Relaxed structures: MgZnSi2N4

One point defect at a time was put into MgZnSi2N4: N vacancy (site 4 of 4); Si vacancy (site 1 of 2); Si vacancy (site 2 of 2). The perfect cell has 32 atoms. Its lattice was held, and the atoms relaxed.

MgZnSi2N4 (Pc), relaxed in PBE (VASP):
{"group": "Pc", "cell": {"a": 5.048, "b": 6.4, "c": 5.301, "beta": 90.08}, "sites": [["Mg", "2a", 0.0023, 0.1301, 0.0829], ["N", "2a", 0.088, 0.406, 0.8888], ["N", "2a", 0.1463, 0.153, 0.4494], ["N", "2a", 0.5844, 0.0967, 0.1094], ["N", "2a", 0.6481, 0.3475, 0.5538], ["Si", "2a", 0.491, 0.1252, 0.4297], ["Si", "2a", 0.9958, 0.3756, 0.5707], ["Zn", "2a", 0.4961, 0.376, 0.9153]]}

A neutral N vacancy (site 4 of 4) in MgZnSi2N4 (Pc), 32-atom cell, spin-polarized, relaxed in PBE (VASP):
31
Lattice="-5.0444 0 5.2971 5.0518 0 5.3041 5.0481 6.3999 0.0035" pbc="T T T"
N 0.784 0.981 0.274
Mg 0.022 0.835 2.209
Si 5.026 3.99 2.276
N 3.265 4.128 2.375
N 5.793 5.425 2.928
Si 2.475 5.581 2.99
Zn 2.507 2.301 3.137
N 0.461 2.613 3.221
N 2.956 5.747 4.668
N 7.994 5.727 4.84
N -1.762 2.258 4.932
Si -0.005 2.422 4.909
Si 5.04 2.395 4.935
Mg 0.029 5.576 4.863
Mg 5.055 5.57 4.868
N 3.286 2.215 5.058
Si -2.499 0.798 5.6
N 0.737 0.992 5.571
Si 2.479 0.794 5.709
Zn 7.547 3.95 5.781
Zn 2.516 4.018 5.763
N 0.458 3.809 5.888
N 5.487 3.8 5.887
N 2.969 0.62 7.387
Mg -0.107 0.821 7.479
Si 5.028 4.017 7.569
N 3.28 4.27 7.672
N 5.779 5.446 8.199
Zn 2.492 2.43 8.355
Si 2.483 5.673 8.432
N 0.433 2.578 8.529

A neutral Si vacancy (site 2 of 2) in MgZnSi2N4 (Pc), 32-atom cell, spin-polarized, relaxed in PBE (VASP):
31
Lattice="-5.0444 0 5.2971 5.0518 0 5.3041 5.0481 6.3999 0.0035" pbc="T T T"
N 0.754 0.984 0.34
Mg -0.042 0.793 2.228
N 2.996 4.154 2.359
N 5.852 5.528 2.988
Si 2.423 5.64 3.043
Zn 2.588 2.393 3.107
N 0.459 2.579 3.199
N 2.928 5.797 4.73
N 8.039 5.791 4.728
Mg 5.015 5.486 4.813
Si -0.009 2.37 4.88
Mg 0.014 5.609 4.894
N -1.756 2.221 5.009
Si 5.028 2.403 5.006
N 3.276 2.222 5.053
N 0.734 0.933 5.515
N 0.533 3.817 5.626
Si -2.549 0.813 5.694
Si 2.471 0.788 5.67
Zn 7.619 4.015 5.741
Zn 2.464 3.994 5.798
N 5.502 3.814 5.907
N -2.038 0.633 7.367
N 2.923 0.628 7.374
Mg 0.027 0.87 7.454
Si 5.05 4.014 7.585
N 3.289 4.177 7.659
N 5.74 5.462 8.232
Si 2.527 5.615 8.324
Zn 2.488 2.466 8.398
N 0.548 2.394 8.679
